Relaxed structures: Tl2InBiBr6

In Tl2InBiBr6, one Tl atom in 8 (site 2 of 2) was replaced by Zn or Cd. All runs used one cell of 40 atoms, in which the atoms and the lattice relaxed.

Tl2InBiBr6 (R3), relaxed in r2SCAN:
{"group": "R3", "cell": {"a": 8.146, "c": 20.557}, "sites": [["Bi", "3a", 0, 0, 0.3009], ["Br", "9b", 0.036, 0.7415, 0.3875], ["Br", "9b", 0.0695, 0.3435, 0.8921], ["In", "3a", 0, 0, 0.7948], ["Tl", "3a", 0, 0, 0.0012], ["Tl", "3a", 0, 0, 0.51]]}

Tl2InBiBr6 (R3), relaxed in PBEsol:
{"group": "R3", "cell": {"a": 7.963, "c": 20.673}, "sites": [["Bi", "3a", 0, 0, 0.6985], ["Br", "9b", 0.0057, 0.3968, 0.4403], ["Br", "9b", 0.0718, 0.7032, 0.2787], ["In", "3a", 0, 0, 0.2031], ["Tl", "3a", 0, 0, 0.0012], ["Tl", "3a", 0, 0, 0.4947]]}

Zn substituting for Tl (site 2 of 2) in Tl2InBiBr6 (R3), 1 in 8, relaxed in r2SCAN:
{"group": "R3", "cell": {"a": 16.109, "c": 20.791}, "sites": [["Bi", "3a", 0, 0, 0.7009], ["Bi", "9b", 0.1636, 0.3382, 0.0304], ["Br", "9b", 0.0111, 0.2099, 0.9469], ["Br", "9b", 0.0132, 0.6425, 0.6143], ["Br", "9b", 0.0176, 0.1533, 0.6198], ["Br", "9b", 0.0298, 0.3602, 0.111], ["Br", "9b", 0.0368, 0.8628, 0.1018], ["Br", "9b", 0.1512, 0.1434, 0.4423], ["Br", "9b", 0.1585, 0.1313, 0.7798], ["Br", "9b", 0.1801, 0.0285, 0.2773], ["In", "3a", 0, 0, 0.1978], ["In", "9b", 0.0104, 0.507, 0.2053], ["Tl", "3a", 0, 0, 0.9936], ["Tl", "9b", 0.167, 0.337, 0.3392], ["Tl", "9b", 0.1673, 0.8324, 0.8244], ["Zn", "3a", 0, 0, 0.4473]]}

Zn substituting for Tl (site 2 of 2) in Tl2InBiBr6 (R3), 1 in 8, relaxed in PBEsol:
{"group": "R3", "cell": {"a": 15.724, "c": 20.958}, "sites": [["Bi", "3a", 0, 0, 0.701], ["Bi", "9b", 0.1654, 0.339, 0.0296], ["Br", "9b", 0.0114, 0.2093, 0.9466], ["Br", "9b", 0.0145, 0.6461, 0.6129], ["Br", "9b", 0.0191, 0.1548, 0.6209], ["Br", "9b", 0.0285, 0.3597, 0.1095], ["Br", "9b", 0.033, 0.8605, 0.1013], ["Br", "9b", 0.1549, 0.1482, 0.4417], ["Br", "9b", 0.1633, 0.1357, 0.7793], ["Br", "9b", 0.1758, 0.0279, 0.278], ["In", "3a", 0, 0, 0.1948], ["In", "9b", 0.0088, 0.5057, 0.2034], ["Tl", "3a", 0, 0, 0.9976], ["Tl", "9b", 0.1674, 0.335, 0.8294], ["Tl", "9b", 0.1675, 0.3372, 0.3401], ["Zn", "3a", 0, 0, 0.4456]]}

Cd substituting for Tl (site 2 of 2) in Tl2InBiBr6 (R3), 1 in 8, spin-polarized, relaxed in r2SCAN:
{"group": "R3", "cell": {"a": 16.196, "c": 20.544}, "sites": [["Bi", "3a", 0, 0, 0.6963], ["Bi", "9b", 0.1644, 0.3361, 0.0333], ["Br", "9b", 0.0009, 0.306, 0.441], ["Br", "9b", 0.01, 0.1439, 0.6074], ["Br", "9b", 0.0144, 0.2023, 0.9483], ["Br", "9b", 0.0193, 0.7072, 0.9501], ["Br", "9b", 0.0395, 0.861, 0.1125], ["Br", "9b", 0.1602, 0.1298, 0.773], ["Br", "9b", 0.1649, 0.6772, 0.1049], ["Br", "9b", 0.1789, 0.4773, 0.9415], ["Cd", "3a", 0, 0, 0.4948], ["In", "3a", 0, 0, 0.2061], ["In", "9b", 0.005, 0.5035, 0.2036], ["Tl", "3a", 0, 0, 0.0041], ["Tl", "9b", 0.003, 0.5037, 0.9992], ["Tl", "9b", 0.0031, 0.5026, 0.4906]]}

Cd substituting for Tl (site 2 of 2) in Tl2InBiBr6 (R3), 1 in 8, spin-polarized, relaxed in PBEsol:
{"group": "R3", "cell": {"a": 15.731, "c": 20.819}, "sites": [["Bi", "3a", 0, 0, 0.6926], ["Bi", "9b", 0.1695, 0.8303, 0.0336], ["Br", "9b", 0.0027, 0.1411, 0.6014], ["Br", "9b", 0.0136, 0.2051, 0.9493], ["Br", "9b", 0.0151, 0.7001, 0.9497], ["Br", "9b", 0.0273, 0.3582, 0.1097], ["Br", "9b", 0.031, 0.8553, 0.1077], ["Br", "9b", 0.162, 0.1329, 0.7688], ["Br", "9b", 0.1653, 0.1591, 0.4409], ["Br", "9b", 0.181, 0.0361, 0.2764], ["Cd", "3a", 0, 0, 0.5011], ["In", "3a", 0, 0, 0.1981], ["In", "9b", 0.0035, 0.5028, 0.2007], ["Tl", "3a", 0, 0, 0.0043], ["Tl", "9b", 0.0045, 0.5034, 0.4985], ["Tl", "9b", 0.0082, 0.5025, 0.0036]]}
